Relaxed structures: VReS2Te2

Biaxial strain was applied to VReS2Te2 in the (0001) plane. Positive strain is tensile. Indices refer to the conventional cell of the ordered crystal (P-6m2). The atoms and the rest of the lattice relaxed, so that the only stress is the imposed one.

VReS2Te2 (P-6m2), -1.5% biaxial strain in the (0001) plane, relaxed in PBE+D3(BJ) (GPAW):
{"group": "P-6m2", "cell": {"a": 3.208, "c": 12.329}, "sites": [["Re", "1c", "1/3", "2/3", 0], ["S", "2h", "1/3", "2/3", 0.3824], ["Te", "2g", 0, 0, 0.1594], ["V", "1b", 0, 0, 0.5]]}

VReS2Te2 (P-6m2), -0.75% biaxial strain in the (0001) plane, relaxed in PBE+D3(BJ) (GPAW):
{"group": "P-6m2", "cell": {"a": 3.232, "c": 12.283}, "sites": [["Re", "1c", "1/3", "2/3", 0], ["S", "2h", "1/3", "2/3", 0.3825], ["Te", "2g", 0, 0, 0.1591], ["V", "1b", 0, 0, 0.5]]}

VReS2Te2 (P-6m2), +0.75% biaxial strain in the (0001) plane, relaxed in PBE+D3(BJ) (GPAW):
{"group": "P-6m2", "cell": {"a": 3.281, "c": 12.191}, "sites": [["Re", "1c", "1/3", "2/3", 0], ["S", "2h", "1/3", "2/3", 0.3828], ["Te", "2g", 0, 0, 0.1583], ["V", "1b", 0, 0, 0.5]]}

VReS2Te2 (P-6m2), +1.5% biaxial strain in the (0001) plane, relaxed in PBE+D3(BJ) (GPAW):
{"group": "P-6m2", "cell": {"a": 3.306, "c": 12.14}, "sites": [["Re", "1c", "1/3", "2/3", 0], ["S", "2h", "1/3", "2/3", 0.3829], ["Te", "2g", 0, 0, 0.1579], ["V", "1b", 0, 0, 0.5]]}

VReS2Te2 (P-6m2), +1.5% biaxial strain in the (0001) plane, other dimensions held, relaxed in PBE+D3(BJ) (GPAW):
{"group": "P-6m2", "cell": {"a": 3.306, "c": 12.238}, "sites": [["Re", "1c", "1/3", "2/3", 0], ["S", "2h", "1/3", "2/3", 0.3835], ["Te", "2g", 0, 0, 0.1569], ["V", "1b", 0, 0, 0.5]]}
